Trigonal GaB5P3As3 from first principles

GaB5P3As3 was derived from GaAl5P3As3 (P3m1; itself made from AlAs by substitution) by replacing Al by B.

Method
We optimised the atoms and lattice with plane-wave r2SCAN in VASP, keeping the symmetry. For comparison we relaxed it with PBEsol (VASP).

Computing times, on virtual CPUs of a shared Intel Xeon server
Method | k-points | One run
r2SCAN (VASP) | 11×11×2 | 3.7 min on 1 CPU
PBEsol (VASP) | 11×11×2 | 1.8 min on 1 CPU
One run is the wall time to compute the 12-atom cell from scratch, at fixed geometry with those k-points, plus any analysis of its bands, orbitals and charges, which differs between methods.

The formation energy's elemental references include orthorhombic P. The hardness isn't simulated, but is estimated as 0.151 times the shear modulus, by Teter's empirical rule. In tests on known covalent crystals, that was typically within 20% of the measured hardness, and at times 50% off. It leaves out the hardening of real samples by alloying, dopants and other defects.

Structure
The crystal is trigonal (P3m1). Its primitive cell in fractional coordinates:
a, b, c = 3.361, 3.361, 17.033 Å; α, β, γ = 90°, 90°, 120°
B 0.6667 0.3333 0.1909
B 0.3333 0.6667 0.3442
B 0.6667 0.3333 0.498
B 0.3333 0.6667 0.6513
B 0.6667 0.3333 0.8157
P 0.6667 0.3333 0.307
P 0.3333 0.6667 0.4608
P 0.6667 0.3333 0.6148
Ga 0.3333 0.6667 0.0081
As 0.3333 0.6667 0.1495
As 0.3333 0.6667 0.7748
As 0.6667 0.3333 0.9369

Properties
Property | Method and value
Formation energy (eV/atom) | r2SCAN gives −0.154, PBEsol gives −0.094
Volume per atom (Å³) | r2SCAN gives 13.88, PBEsol gives 13.75
Bulk modulus (GPa) | PBEsol gives 130
Vickers hardness estimate (GPa) | PBEsol gives 13.6

It has no band gap in r2SCAN. The tight-binding model GFN1-xTB has no result, as it relaxes the crystal to another structure.

Stability
At 0 K, the machine-learned potential PET-OMat-S finds no imaginary vibration in a supercell of 48 atoms.